Pb3O2Br2 (C2/m)

This crystal was built from Pb3S2Br2 (C2/m) by replacing S by O.

How was it computed?
The geometry is from PBEsol (VASP, 520 eV cutoff) under symmetry constraints. Single-point runs followed with the hybrid HSE06 (VASP). Values from the machine-learned potential MACE-MPA-0 follow a separate relaxation.

Computing times, on virtual CPUs of a shared AMD EPYC server
Method | k-points | One run
PBEsol (VASP) | 6×6×3 | 3.5 min on 1 CPU
r2SCAN (VASP) | 6×6×3 | 2.4 min on 6 CPUs
DD-PBE0 (VASP) | 3×3×2 | 2.9 min on 12 CPUs
HSE06 (VASP) | 4×4×2 | 13 min on 16 CPUs
MACE-MPA-0 | n/a | under 1 s on 1 CPU
One run is the wall time to compute the 7-atom cell from scratch, at fixed geometry with those k-points, plus any analysis of its bands, orbitals and charges, which differs between methods. One run of DD-PBE0 (VASP) leaves out the run for its permittivity. Semilocal runs correct the energies, forces and stresses of HSE06 (VASP) for a coarse k-mesh, and a single run's time leaves them out.

The cell's proportions changed by 22% as it relaxed. A machine-learned potential finds that this structure, once disturbed, distorts and gains at least 84 meV per atom. Spin-orbit coupling is left out of the properties listed below, though the crystal holds Pb. The formation energy's elemental references include the Br2 molecule. The HSE06 k-mesh is coarse, which can put its gap about 0.05 eV off.

Where are the atoms?
data_Pb3O2Br2
_symmetry_space_group_name_H-M 'C2/m'
_symmetry_Int_Tables_number 12
_cell_length_a 12.02
_cell_length_b 3.693
_cell_length_c 8.046
_cell_angle_alpha 90
_cell_angle_beta 100.21
_cell_angle_gamma 90
loop_
_atom_site_label
_atom_site_fract_x
_atom_site_fract_y
_atom_site_fract_z
O1 0.3531 0 0.0399
Br1 0.116 0 0.3572
Pb1 0 0 0
Pb2 0.7799 0 0.2028

What does the calculation predict?
Property | PBEsol | HSE06 | MACE-MPA-0
Band gap (eV) | 1.38 | 2.22 | n/a
Formation energy (eV/atom) | −1.039 | n/a | −1.113
Volume per atom (Å³) | 25.11 | n/a | 27.61
Harmonic-mean hole mass (m_e) | 0.68 | n/a | n/a

In PBEsol the gap is nearly direct; the valence edge is mainly O p, Pb s and Br p; the conduction edge is mainly Pb p.

What has been measured?
A sample of this composition has been made, with a cell that fits Pnma (Siidra et al., 2008).

What is known of its stability?
At 0 K, PBEsol finds it unstable, with imaginary vibration at the zone centre (down to 54i cm⁻¹).